Relaxed structures: PbTe2

In PbTe2, one Te atom in 16 was replaced by P or Br. All runs used one cell of 24 atoms, in which the atoms and the lattice relaxed.

PbTe2 (I4/mcm), relaxed in PBEsol (GPAW):
{"group": "I4/mcm", "cell": {"a": 6.891, "c": 8.06}, "sites": [["Pb", "4a", 0, 0, 0.25], ["Te", "8h", 0.1431, 0.3569, 0]]}

PbTe2 (I4/mcm), relaxed in mBEEF (VASP):
{"group": "I4/mcm", "cell": {"a": 6.997, "c": 8.239}, "sites": [["Pb", "4a", 0, 0, 0.25], ["Te", "8h", 0.1398, 0.3602, 0]]}

P substituting for Te in PbTe2 (I4/mcm), 1 in 16, relaxed in r2SCAN (VASP):
{"group": "Imm2", "cell": {"a": 9.801, "b": 16.515, "c": 9.895}, "sites": [["P", "2a", 0, 0, 0.8522], ["Pb", "8e", 0.2209, 0.115, 0.7661], ["Pb", "8e", 0.2456, 0.1264, 0.2542], ["Te", "2a", 0, 0, 0.1064], ["Te", "2b", 0, 0.5, 0.1466], ["Te", "2b", 0, 0.5, 0.8663], ["Te", "4c", 0.141, 0, 0.4888], ["Te", "4c", 0.1423, 0.5, 0.5057], ["Te", "4d", 0, 0.25, 0.6356], ["Te", "4d", 0, 0.2524, 0.3552], ["Te", "8e", 0.1413, 0.2499, 0.9943]]}

P substituting for Te in PbTe2 (I4/mcm), 1 in 16, relaxed in PBEsol (GPAW):
{"group": "Imm2", "cell": {"a": 9.566, "b": 16.285, "c": 9.659}, "sites": [["P", "2a", 0, 0, 0.8452], ["Pb", "8e", 0.2252, 0.1163, 0.7616], ["Pb", "8e", 0.2444, 0.1259, 0.251], ["Te", "2a", 0, 0, 0.1062], ["Te", "2b", 0, 0.5, 0.1539], ["Te", "2b", 0, 0.5, 0.8655], ["Te", "4c", 0.1447, 0, 0.4915], ["Te", "4c", 0.1462, 0.5, 0.5077], ["Te", "4d", 0, 0.252, 0.6406], ["Te", "4d", 0, 0.2555, 0.3522], ["Te", "8e", 0.1453, 0.2519, 0.9987]]}

P substituting for Te in PbTe2 (I4/mcm), 1 in 16, relaxed in mBEEF (VASP):
{"group": "Imm2", "cell": {"a": 9.717, "b": 16.734, "c": 9.841}, "sites": [["P", "2a", 0, 0, 0.8523], ["Pb", "8e", 0.2202, 0.1133, 0.7682], ["Pb", "8e", 0.2465, 0.1274, 0.257], ["Te", "2a", 0, 0, 0.1059], ["Te", "2b", 0, 0.5, 0.1486], ["Te", "2b", 0, 0.5, 0.8683], ["Te", "4c", 0.1418, 0, 0.4837], ["Te", "4c", 0.1431, 0.5, 0.5063], ["Te", "4d", 0, 0.2472, 0.6357], ["Te", "4d", 0, 0.2491, 0.3553], ["Te", "8e", 0.1418, 0.2479, 0.9905]]}

Br substituting for Te in PbTe2 (I4/mcm), 1 in 16, relaxed in r2SCAN (VASP):
{"group": "Imm2", "cell": {"a": 9.844, "b": 16.325, "c": 10.162}, "sites": [["Br", "2a", 0, 0, 0.8345], ["Pb", "8e", 0.2389, 0.1219, 0.2424], ["Pb", "8e", 0.2479, 0.1247, 0.7345], ["Te", "2a", 0, 0, 0.1569], ["Te", "2b", 0, 0.5, 0.1413], ["Te", "2b", 0, 0.5, 0.8674], ["Te", "4c", 0.1414, 0, 0.5054], ["Te", "4c", 0.142, 0.5, 0.5088], ["Te", "4d", 0, 0.249, 0.6416], ["Te", "4d", 0, 0.2511, 0.3675], ["Te", "8e", 0.1407, 0.2505, 0.0114]]}

Br substituting for Te in PbTe2 (I4/mcm), 1 in 16, relaxed in PBEsol (GPAW):
{"group": "Imm2", "cell": {"a": 9.65, "b": 16.069, "c": 9.847}, "sites": [["Br", "2a", 0, 0, 0.8328], ["Pb", "8e", 0.242, 0.1229, 0.2485], ["Pb", "8e", 0.249, 0.1245, 0.7446], ["Te", "2a", 0, 0, 0.1549], ["Te", "2b", 0, 0.5, 0.1432], ["Te", "2b", 0, 0.5, 0.86], ["Te", "4c", 0.1444, 0, 0.5014], ["Te", "4c", 0.1457, 0.5, 0.5031], ["Te", "4d", 0, 0.2504, 0.6438], ["Te", "4d", 0, 0.2525, 0.3607], ["Te", "8e", 0.1442, 0.2512, 0.0048]]}

Br substituting for Te in PbTe2 (I4/mcm), 1 in 16, relaxed in mBEEF (VASP):
{"group": "Imm2", "cell": {"a": 9.752, "b": 16.542, "c": 10.324}, "sites": [["Br", "2a", 0, 0, 0.8314], ["Pb", "8e", 0.2359, 0.1209, 0.2388], ["Pb", "8e", 0.2463, 0.1248, 0.7223], ["Te", "2a", 0, 0, 0.1566], ["Te", "2b", 0, 0.5, 0.1429], ["Te", "2b", 0, 0.5, 0.8755], ["Te", "4c", 0.1418, 0.5, 0.5241], ["Te", "4c", 0.1424, 0, 0.5047], ["Te", "4d", 0, 0.2471, 0.6365], ["Te", "4d", 0, 0.2512, 0.3684], ["Te", "8e", 0.1411, 0.2493, 0.0204]]}
